Pb2CoAs2O8 (C2/m)

The starting structure is that of Sr2CuP2O8 (C2/m), with Cu replaced by Co, P replaced by As, and Sr replaced by Pb.

VASP relaxed the atoms and the lattice in PBE+U, with PBE PAW potentials (O, Co, As, Pb_d), a 520 eV cutoff, Gaussian smearing of 0.05 eV, U = 3.32 eV on Co d and 4×3×3 k-points along the computed cell's own vectors. r2SCAN was run once at that geometry, with no U, from the same starting spins. The spins are collinear and spin–orbit coupling is left out, so no moment has an orbital part. An atom's moment is the part within a sphere round it, so the atoms' moments needn't add up to the cell's. In a test, such moments on V to Ni lay typically 0.2 to 0.4 μB from measured ordered moments. In a test, a search of spin orders like the one below ended with antiparallel spins for three in four known antiferromagnets, and with parallel ones for seven in eight ferromagnets.

Computing times, on virtual CPUs of a shared server
Method | k-points | Work | Runs | Total CPU time
PBE+U (VASP) | 4×3×3 | 1 cell of 26 atoms, relaxed | 9 | 18 h
r2SCAN (VASP) | 4×3×3 | 1 cell of 26 atoms, fixed geometry | 1 | 2.9 h
A total includes any relaxation, mostly from another method's geometry, and further runs for band edges, spin states, other properties or references, whose cells and meshes can differ.

A machine-learned potential finds that the relaxed structure, once disturbed, distorts and gains about 14 meV per atom or more. The PBE+U formation energy is against the pure elements, each relaxed by the same method but with no U on Co. It includes the fitted corrections of Wang et al. (2021) that the Materials Project uses: −0.687 eV for each O and −1.638 eV for each Co. In a test on known compounds, such values lay typically 0.05 eV per atom from measured enthalpies, and over 0.18 in one case of ten. It doesn't show whether the crystal is stable against other compounds.

The crystal is monoclinic (C2/m). Its 26-atom cell in POSCAR format:
Pb2CoAs2O8
1.0
-6.0151 2.7019 0.0518
-4.0139 -2.7019 -6.6541
-2.0012 -5.4039 6.706
O Co As Pb
16 2 4 4
Direct
0.2105 0.5354 0.0842
0.5428 0.7112 0.1625
0.7895 0.4646 0.9158
0.4572 0.2888 0.8375
0.0019 0.5737 0.7141
0.347 0.5482 0.3994
0.653 0.4518 0.6006
0.9981 0.4263 0.2859
0.7105 0.0354 0.5842
0.0428 0.2112 0.6625
0.2895 0.9646 0.4158
0.9572 0.7888 0.3375
0.5019 0.0737 0.2141
0.847 0.0482 0.8994
0.153 0.9518 0.1006
0.4981 0.9263 0.7859
0.5 0.5 0
0 0 0.5
0.8668 0.4281 0.7193
0.1332 0.5719 0.2807
0.3668 0.9281 0.2193
0.6332 0.0719 0.7807
0.8711 0.8107 0.0302
0.1289 0.1893 0.9698
0.3711 0.3107 0.5302
0.6289 0.6893 0.4698

Spin moments in μB, in the same order of atoms:
PBE+U: 0.04 0.04 0.04 0.04 0.00 0.00 0.00 0.00 −0.04 −0.04 −0.04 −0.04 0.00 0.00 0.00 0.00 2.70 −2.70 0.00 0.00 0.00 0.00 0.00 0.00 0.00 0.00
r2SCAN: 0.05 0.05 0.05 0.05 0.00 0.00 0.00 0.00 −0.05 −0.05 −0.05 −0.05 0.00 0.00 0.00 0.00 2.67 −2.67 0.00 0.00 0.00 0.00 0.00 0.00 0.00 0.00

Net spin moment of the 26-atom cell: PBE+U gives 0.00 μB, r2SCAN gives 0.00 μB
Formation energy: PBE+U gives −1.657 eV/atom
Volume: PBE+U gives 16.72 Å³ per atom

In PBE+U the state given has antiparallel spins that cancel, and a gap at the computed k-points. Its spins started with sizes of 4 μB on Co. The cell was doubled to hold this order. The crystal was first relaxed from a start with parallel spins, and two other patterns of signs were then tried at that geometry. The lower lay 8 meV per atom of Co below the first state, so it was relaxed in its turn and is the one given. The first had parallel spins, with a net moment of 6.00 μB for this cell. So small a difference leaves the true order open. The relaxation kept the symmetry of the atoms and their starting spins. Any distortions of under 0.02 Å were then averaged out.